LaCoSn (P4/nmm)

LaCoSn was built from LaCoSi (P4/nmm) by replacing Si by Sn.

Structure relaxed by PBEsol in the program VASP. Relaxed separately: the machine-learned potential MACE-MPA-0 and r2SCAN (our DFT code).

Computing times, on virtual CPUs of a shared AMD EPYC server
Method | k-points | One run
PBEsol (VASP) | 9×9×5 | not given
r2SCAN (our DFT code) | 9×9×5 | 63 s on 1 CPU
MACE-MPA-0 | n/a | under 1 s on 1 CPU
PBEsol+DMFT (w2dynamics) | 8×8×6 | not given
One run is the wall time to compute the 6-atom cell from scratch, at fixed geometry with those k-points, plus any analysis of its bands, orbitals and charges, which differs between methods. DMFT's k-points and times are for primitive cells, which can have fewer atoms, and one run covers its bands and all the iterations of its loop.

The anisotropy is the energy with the spins across an axis, as a mean over such directions, less that with them along it. Here that axis is the crystal's main axis of symmetry. It is the spin-orbit part alone, with no dipolar or shape energy, for a perfectly ordered crystal at 0 K, from the magnetic force theorem on a finer k-mesh than the one listed (in the first method, 15×15×9). In tests on 17 metals, PBEsol gave the measured sign for 16, but came within a factor of two for only 10. Bulk LaCoSn was computed with parallel spins. At its relaxed geometry under PBEsol, the lower of two antiparallel starts ends within 15 meV per magnetic atom, so the true order is left open.

The crystal is tetragonal (P4/nmm). Its primitive cell in extended XYZ format, in Å:
6
Lattice="4.4464 0 0 0 4.4464 0 0 0 6.9812" pbc="T T T"
Sn 2.223 0 5.642
Sn 0 2.223 1.339
Co 0 0 0
Co 2.223 2.223 0
La 2.223 0 2.087
La 0 2.223 4.894

Method | Formation energy (eV/atom) | Spin moment per atom (μB) | Volume per atom (Å³) | Magnetocrystalline anisotropy (positive for an easy axis), in meV/atom
PBEsol | −0.489 | 0.20 | 23.00 | 0.024
MACE-MPA-0 | −0.471 | n/a | 24.10 | n/a
r2SCAN | n/a | 0.58 | n/a | n/a

It has no band gap in PBEsol. Local-orbital PBEsol in the program CP2K disagrees on the formation energy, giving −0.335 eV/atom. The hybrid HSE06 in our DFT code has no result, as it relaxes the parent to another structure. Dynamical mean-field theory (PBEsol+DMFT in w2dynamics; U = 7.3 eV and J = 0.88 eV on Co d; no 4f states) describes the paramagnet at 600 K. Such results depend on U and J. The paramagnet is a metal whose quasiparticles are damped, so its mass enhancement is rough. It has a mass enhancement of 2.3 and no large unscreened d moment.

At 0 K, PBEsol finds no imaginary vibration at the zone centre.